Relaxed structures: GeTe2

In GeTe2, one Ge atom in 16 was replaced by B or Si. All runs used one cell of 48 atoms, in which the atoms and the lattice relaxed.

B substituting for Ge in GeTe2 (I-42d), 1 in 16, relaxed in PBEsol (doubtful: the k-mesh, or the interpolation on it, may be too coarse):
{"group": "I-4", "cell": {"a": 11.391, "c": 22.563}, "sites": [["B", "2d", 0, 0.5, 0.75], ["Ge", "2c", 0, 0.5, 0.25], ["Ge", "4e", 0, 0, 0.2497], ["Ge", "8g", 0.0011, 0.7514, 0.3751], ["Ge", "8g", 0.0025, 0.7443, 0.8721], ["Ge", "8g", 0.2489, 0.7511, 0.5007], ["Te", "8g", 0.1, 0.3735, 0.5624], ["Te", "8g", 0.1001, 0.8743, 0.5635], ["Te", "8g", 0.1025, 0.3729, 0.0631], ["Te", "8g", 0.1076, 0.8747, 0.0657], ["Te", "8g", 0.1118, 0.6269, 0.6972], ["Te", "8g", 0.1208, 0.15, 0.1859], ["Te", "8g", 0.1237, 0.6465, 0.1861], ["Te", "8g", 0.1263, 0.1494, 0.6888]]}
